Monoclinic RhCo4Ni from first principles

The starting structure is that of Co (P6_3/mmc), with 1/6 of the Co replaced by Ni and 1/6 of the Co replaced by Rh in one ordered arrangement.

How was it computed?
Structure relaxed by PBE in the program VASP. Relaxed separately: the machine-learned potential PET-OMat-S.

Computing times, on virtual CPUs of a shared server
Method | k-points | One run
PBE (VASP) | 15×15×7 | 3.2 min on 16 CPUs
PET-OMat-S | n/a | under 1 s on 1 CPU
One run is the wall time to compute the 6-atom cell from scratch, at fixed geometry with those k-points, plus any analysis of its bands, orbitals and charges, which differs between methods.

The density of states is a broadened average over interpolated bands, and can be 20% or more from the value at the Fermi level itself. The spins were started parallel, and another order may lie lower. The k-mesh alone can make changes of about 3% in the density of states, so its trend here is hardly resolved.

Where are the atoms?
data_RhCo4Ni
_symmetry_space_group_name_H-M 'Cm'
_symmetry_Int_Tables_number 8
_cell_length_a 9.278
_cell_length_b 2.57
_cell_length_c 6.008
_cell_angle_alpha 90
_cell_angle_beta 104.91
_cell_angle_gamma 90
loop_
_atom_site_label
_atom_site_fract_x
_atom_site_fract_y
_atom_site_fract_z
Co1 0.3634 0 0.9636
Co2 0.3074 0 0.3715
Co3 0.9694 0 0.6891
Co4 0.6939 0 0.6348
Ni1 0.0231 0 0.3096
Rh1 0.6428 0 0.0313

What is known of its stability?
At 0 K, PET-OMat-S finds no imaginary vibration in a supercell of 48 atoms. In PBE it is unstable against its elements.

What does the calculation predict?
Property | PBE | PET-OMat-S
Formation energy (eV/atom) | 0.022 | 0.020
Spin moment per atom (μB) | 1.35 | n/a
Volume per atom (Å³) | 11.54 | 11.48
Bulk modulus (GPa) | n/a | 160
Density of states at E_F (states/eV per atom) | 1.01 | n/a

It has no band gap in PBE, and the states at the Fermi level are mainly Co d.